Relaxed structures: ScOBr

In a sheet of ScOBr, one Sc atom in 8 was replaced by Ti, Zr or Lu. All runs used one cell of 24 atoms, in which the atoms and the in-plane lattice relaxed.

A sheet of ScOBr, relaxed in HSE06:
24
Lattice="-7.1049 3.9488 0 0 -7.8976 0 0 0 18.856" pbc="T T F"
Br 0 -5.923 6.529
Br -3.552 -1.974 6.529
Br 0 -1.974 6.529
Br -3.552 1.974 6.529
Sc -1.776 -5.923 8.51
Sc -5.329 -1.974 8.51
Sc -1.776 -1.974 8.51
Sc -5.329 1.974 8.51
O -5.329 -3.949 9.158
O -1.776 -3.949 9.158
O -5.329 0 9.158
O -1.776 0 9.158
O 0 -5.923 9.698
O -3.552 -1.974 9.698
O 0 -1.974 9.698
O -3.552 1.974 9.698
Sc -3.552 -3.949 10.346
Sc 0 -3.949 10.346
Sc -3.552 0 10.346
Sc 0 0 10.346
Br -5.329 -3.949 12.327
Br -1.776 -3.949 12.327
Br -5.329 0 12.327
Br -1.776 0 12.327

A sheet of ScOBr, relaxed in r2SCAN:
24
Lattice="-7.114 3.9506 0 0 -7.9012 0 0 0 18.856" pbc="T T F"
Br 0 -5.926 6.528
Br -3.557 -1.975 6.528
Br 0 -1.975 6.528
Br -3.557 1.975 6.528
Sc -1.779 -5.926 8.507
Sc -5.336 -1.975 8.507
Sc -1.779 -1.975 8.507
Sc -5.336 1.975 8.507
O -5.336 -3.951 9.154
O -1.779 -3.951 9.154
O -5.336 0 9.154
O -1.779 0 9.154
O 0 -5.926 9.702
O -3.557 -1.975 9.702
O 0 -1.975 9.702
O -3.557 1.975 9.702
Sc -3.557 -3.951 10.349
Sc 0 -3.951 10.349
Sc -3.557 0 10.349
Sc 0 0 10.349
Br -5.336 -3.951 12.328
Br -1.779 -3.951 12.328
Br -5.336 0 12.328
Br -1.779 0 12.328

Ti substituting for Sc in a sheet of ScOBr, 1 in 8, spin-polarized, relaxed in HSE06:
24
Lattice="-7.0996 3.9253 0 0 -7.8505 0 0 0 18.856" pbc="T T F"
Br 0 -5.872 6.537
Br -3.55 -1.963 6.531
Br 0 -1.979 6.537
Br -3.55 1.963 6.531
Sc -1.77 -5.9 8.51
Sc -5.329 -1.975 8.51
Sc -1.77 -1.95 8.51
Sc -5.329 1.975 8.51
O -5.311 -3.925 9.12
O -1.789 0 9.12
O -1.745 -3.925 9.178
O -5.355 0 9.178
O -3.55 -1.963 9.689
O -3.55 1.963 9.689
O 0 -5.938 9.758
O 0 -1.913 9.758
Sc -3.548 -3.925 10.339
Sc -3.551 0 10.339
Ti 0 0 10.334
Sc 0 -3.925 10.383
Br -5.359 -3.925 12.259
Br -1.791 -3.925 12.347
Br -5.308 0 12.347
Br -1.74 0 12.259

Ti substituting for Sc in a sheet of ScOBr, 1 in 8, spin-polarized, relaxed in PBEsol:
24
Lattice="-7.0342 3.9116 0 0 -7.8233 0 0 0 18.856" pbc="T T F"
Br 0 -5.847 6.547
Br -3.517 -1.956 6.542
Br 0 -1.976 6.547
Br -3.517 1.956 6.542
Sc -1.753 -5.878 8.512
Sc -5.281 -1.967 8.512
Sc -1.753 -1.945 8.512
Sc -5.281 1.967 8.512
O -5.26 -3.912 9.113
O -1.774 0 9.113
O -1.729 -3.912 9.177
O -5.306 0 9.177
O -3.517 -1.956 9.694
O -3.517 1.956 9.694
O 0 -5.919 9.769
O 0 -1.905 9.769
Sc -3.519 -3.912 10.339
Sc -3.515 0 10.339
Ti 0 0 10.32
Sc 0 -3.912 10.384
Br -5.325 -3.912 12.239
Br -1.709 0 12.239
Br -1.777 -3.912 12.34
Br -5.258 0 12.34

Ti substituting for Sc in a sheet of ScOBr, 1 in 8, spin-polarized, relaxed in r2SCAN:
24
Lattice="-7.1083 3.9267 0 0 -7.8535 0 0 0 18.856" pbc="T T F"
Br 0 -5.874 6.536
Br -3.554 -1.963 6.529
Br 0 -1.979 6.536
Br -3.554 1.963 6.529
Sc -1.773 -5.902 8.506
Sc -5.335 -1.975 8.506
Sc -1.773 -1.952 8.506
Sc -5.335 1.975 8.506
O -5.315 -3.927 9.113
O -1.794 0 9.113
O -1.746 -3.927 9.175
O -5.363 0 9.175
O -3.554 -1.963 9.694
O -3.554 1.963 9.694
O 0 -5.942 9.766
O 0 -1.911 9.766
Sc -3.553 -3.927 10.344
Sc -3.555 0 10.344
Ti 0 0 10.334
Sc 0 -3.927 10.388
Br -5.368 -3.927 12.258
Br -1.793 -3.927 12.349
Br -5.315 0 12.349
Br -1.74 0 12.258

Zr substituting for Sc in a sheet of ScOBr, 1 in 8, spin-polarized, relaxed in HSE06:
24
Lattice="-7.1302 3.9756 0 0 -7.9513 0 0 0 18.856" pbc="T T F"
Br 0 -5.972 6.53
Br -3.565 -1.988 6.532
Br 0 -1.979 6.53
Br -3.565 1.988 6.532
Sc -1.789 -5.969 8.511
Sc -5.341 -1.993 8.511
Sc -1.789 -1.982 8.511
Sc -5.341 1.993 8.511
O -5.322 -3.976 9.145
O -1.804 -3.976 9.147
O -5.327 0 9.147
O -1.808 0 9.145
O 0 -5.933 9.65
O 0 -2.019 9.65
O -3.565 -1.988 9.712
O -3.565 1.988 9.712
Sc -3.547 -3.976 10.328
Sc 0 -3.976 10.296
Sc -3.583 0 10.328
Zr 0 0 10.437
Br -1.761 -3.976 12.303
Br -5.369 0 12.303
Br -5.296 -3.976 12.4
Br -1.834 0 12.4

Zr substituting for Sc in a sheet of ScOBr, 1 in 8, spin-polarized, relaxed in PBEsol (doubtful):
24
Lattice="-7.1069 3.9631 0 0 -7.9262 0 0 0 18.856" pbc="T T F"
Br -3.553 -1.982 6.547
Br -3.553 1.982 6.547
Br 0 -5.947 6.566
Br 0 -1.979 6.566
Sc -1.793 -5.94 8.516
Sc -5.314 -1.977 8.516
Sc -1.793 -1.987 8.516
Sc -5.314 1.977 8.516
O -1.779 -3.963 9.138
O -5.327 0 9.138
O -5.31 -3.963 9.152
O -1.797 0 9.152
O 0 -5.951 9.725
O -3.553 -1.982 9.706
O 0 -1.975 9.725
O -3.553 1.982 9.706
Sc -3.525 -3.963 10.317
Sc 0 -3.963 10.305
Sc -3.582 0 10.317
Zr 0 0 10.359
Br -5.31 -3.963 12.329
Br -1.765 -3.963 12.294
Br -5.341 0 12.294
Br -1.797 0 12.329

Zr substituting for Sc in a sheet of ScOBr, 1 in 8, spin-polarized, relaxed in r2SCAN:
24
Lattice="-7.1485 3.9851 0 0 -7.9702 0 0 0 18.856" pbc="T T F"
Br 0 -5.986 6.538
Br -3.574 -1.993 6.535
Br 0 -1.985 6.538
Br -3.574 1.993 6.535
Sc -1.798 -5.98 8.512
Sc -5.351 -1.995 8.512
Sc -1.798 -1.99 8.512
Sc -5.351 1.995 8.512
O -5.335 -3.985 9.144
O -1.808 -3.985 9.144
O -5.34 0 9.144
O -1.814 0 9.144
O 0 -5.952 9.666
O -3.574 -1.993 9.723
O 0 -2.018 9.666
O -3.574 1.993 9.723
Sc -3.548 -3.985 10.328
Sc 0 -3.985 10.296
Sc -3.6 0 10.328
Zr 0 0 10.401
Br -1.769 -3.985 12.305
Br -5.38 0 12.305
Br -5.329 -3.985 12.38
Br -1.82 0 12.38

Lu substituting for Sc in a sheet of ScOBr, 1 in 8, relaxed in HSE06:
24
Lattice="-7.1573 3.9655 0 0 -7.931 0 0 0 18.856" pbc="T T F"
Br 0 -5.966 6.526
Br -3.579 -1.983 6.521
Br 0 -1.965 6.526
Br -3.579 1.983 6.521
Sc -1.797 -5.955 8.499
Sc -5.36 -1.99 8.499
Sc -1.797 -1.976 8.499
Sc -5.36 1.99 8.499
O -1.803 -3.966 9.129
O -5.354 0 9.129
O -5.328 -3.966 9.166
O -1.829 0 9.166
O 0 -5.92 9.664
O -3.579 -1.983 9.691
O 0 -2.011 9.664
O -3.579 1.983 9.691
Sc -3.557 -3.966 10.325
Sc 0 -3.966 10.298
Sc -3.6 0 10.325
Lu 0 0 10.49
Br -1.752 -3.966 12.292
Br -5.405 0 12.292
Br -5.241 -3.966 12.429
Br -1.916 0 12.429

Lu substituting for Sc in a sheet of ScOBr, 1 in 8, relaxed in PBEsol:
24
Lattice="-7.0957 3.9504 0 0 -7.9008 0 0 0 18.856" pbc="T T F"
Br 0 -5.944 6.537
Br -3.548 -1.975 6.533
Br 0 -1.957 6.537
Br -3.548 1.975 6.533
Sc -1.782 -5.932 8.503
Sc -5.314 -1.982 8.503
Sc -1.782 -1.969 8.503
Sc -5.314 1.982 8.503
O -1.787 -3.95 9.129
O -5.309 0 9.129
O -5.286 -3.95 9.162
O -1.809 0 9.162
O 0 -5.9 9.668
O -3.548 -1.975 9.694
O 0 -2.001 9.668
O -3.548 1.975 9.694
Sc -3.527 -3.95 10.325
Sc 0 -3.95 10.299
Sc -3.568 0 10.325
Lu 0 0 10.476
Br -1.739 -3.95 12.284
Br -5.357 0 12.284
Br -5.203 -3.95 12.411
Br -1.893 0 12.411

Lu substituting for Sc in a sheet of ScOBr, 1 in 8, relaxed in r2SCAN:
24
Lattice="-7.1615 3.966 0 0 -7.9319 0 0 0 18.856" pbc="T T F"
Br 0 -5.965 6.525
Br -3.581 -1.983 6.521
Br 0 -1.967 6.525
Br -3.581 1.983 6.521
Sc -1.798 -5.955 8.496
Sc -5.363 -1.989 8.496
Sc -1.798 -1.977 8.496
Sc -5.363 1.989 8.496
O -1.804 -3.966 9.128
O -5.357 0 9.128
O -5.335 -3.966 9.161
O -1.826 0 9.161
O 0 -5.922 9.67
O -3.581 -1.983 9.696
O 0 -2.01 9.67
O -3.581 1.983 9.696
Sc -3.561 -3.966 10.332
Sc 0 -3.966 10.306
Sc -3.6 0 10.332
Lu 0 0 10.48
Br -1.756 -3.966 12.297
Br -5.405 0 12.297
Br -5.258 -3.966 12.422
Br -1.904 0 12.422
